Monoclinic AlInB6N4P4 from first principles

AlInB6N4P4 was built from GaB3N2P2 (P21/m; itself made from BN by substitution) by replacing Ga by In, then replacing 50% of the In by Al in an ordered pattern.

r2SCAN+D3(BJ): meta-GGA DFT (VASP), gave the structure
PBE+D3(BJ): plane-wave DFT (VASP), relaxed for itself

Computing times, on virtual CPUs of a shared server
Method | k-points | One run
r2SCAN+D3(BJ) (VASP) | 4×8×2 | not given
r2SCAN+D3(BJ) (GPAW) | 4×8×2 | 16 min on 8 CPUs
PBE+D3(BJ) (VASP) | 4×8×2 | not given
revTPSS (VASP) | 4×8×2 | not given
One run is the wall time to compute the 16-atom cell from scratch, at fixed geometry with those k-points, plus any analysis of its bands, orbitals and charges, which differs between methods.

A machine-learned potential finds that this structure, once disturbed, distorts and gains at least 61 meV per atom. The formation energy's elemental references include orthorhombic P.

The crystal is monoclinic (Pm). Its primitive cell in extended XYZ format, in Å:
16
Lattice="5.4055 0 -0.3419 0 3.0264 0 -0.8313 0 13.0351" pbc="T T T"
B 3.572 2.27 4.468
B 3.86 2.27 11.379
B 3.696 2.27 8.031
B 0.87 0.757 4.638
B 0.758 0.757 1.37
B 0.995 0.757 8.198
N 2.229 0.757 1.103
N 4.465 0.757 11.152
N -0.016 2.27 1.417
N 2.526 2.27 11.901
P 4.49 0.757 4.366
P 2.775 0.757 8.048
P 1.791 2.27 4.587
P 0.077 2.27 8.312
Al 3.398 2.27 0.865
In 1.108 0.757 11.711

Band gap (eV): r2SCAN+D3(BJ) gives 0.19, PBE+D3(BJ) gives 0.02
Formation energy (eV/atom): r2SCAN+D3(BJ) gives −0.222, PBE+D3(BJ) gives −0.110
Volume per atom (Å³): r2SCAN+D3(BJ) gives 13.27, PBE+D3(BJ) gives 12.91

The r2SCAN+D3(BJ) gap is so narrow that the bands may be crossed or inverted. In GPAW, r2SCAN+D3(BJ) gives a formation energy of −0.182 eV/atom. The tight-binding model GFN1-xTB has no result, as it relaxes the crystal to another structure.

At 0 K, the machine-learned potential PET-MAD-S 1.6+D3(BJ) finds it unstable, with imaginary vibration at the zone centre (down to 225i cm⁻¹).